Relaxed structures: NiFe

Films of NiFe with (101) faces were cut to different thicknesses. Each has the bulk's composition, and bare surfaces. The in-plane lattice was held at the bulk's, and all atoms relaxed.

The (101) surface of NiFe (P4/mmm), 6.1 Å film, spin-polarized, relaxed in PBEsol (VASP):
6
Lattice="4.3096 0 0 0 2.467 0 0 0 17.0456" pbc="T T F"
Fe 2.935 0 6.527
Ni 0.782 1.233 6.537
Fe 1.485 0 8.523
Ni 3.64 1.233 8.523
Fe 0.035 0 10.518
Ni 2.188 1.233 10.509

The (101) surface of NiFe (P4/mmm), 8.1 Å film, spin-polarized, relaxed in PBEsol (VASP):
8
Lattice="4.3096 0 0 0 2.467 0 0 0 19.0684" pbc="T T F"
Fe 2.963 0 6.507
Ni 0.808 1.233 6.541
Fe 1.471 0 8.527
Ni 3.624 1.233 8.513
Fe 0.087 0 10.541
Ni 2.243 1.233 10.556
Ni 0.75 1.233 12.528
Fe 2.904 0 12.561

The (101) surface of NiFe (P4/mmm), 12.1 Å film, spin-polarized, relaxed in PBEsol (VASP):
12
Lattice="4.3096 0 0 0 2.467 0 0 0 23.114" pbc="T T F"
Fe 2.945 0 6.516
Ni 0.791 1.233 6.54
Fe 1.479 0 8.522
Ni 3.628 1.233 8.516
Fe 0.081 0 10.537
Ni 2.232 1.233 10.548
Fe 2.961 0 12.577
Ni 0.811 1.233 12.566
Fe 1.564 0 14.592
Ni 3.725 1.233 14.598
Fe 0.097 0 16.598
Ni 2.252 1.233 16.574
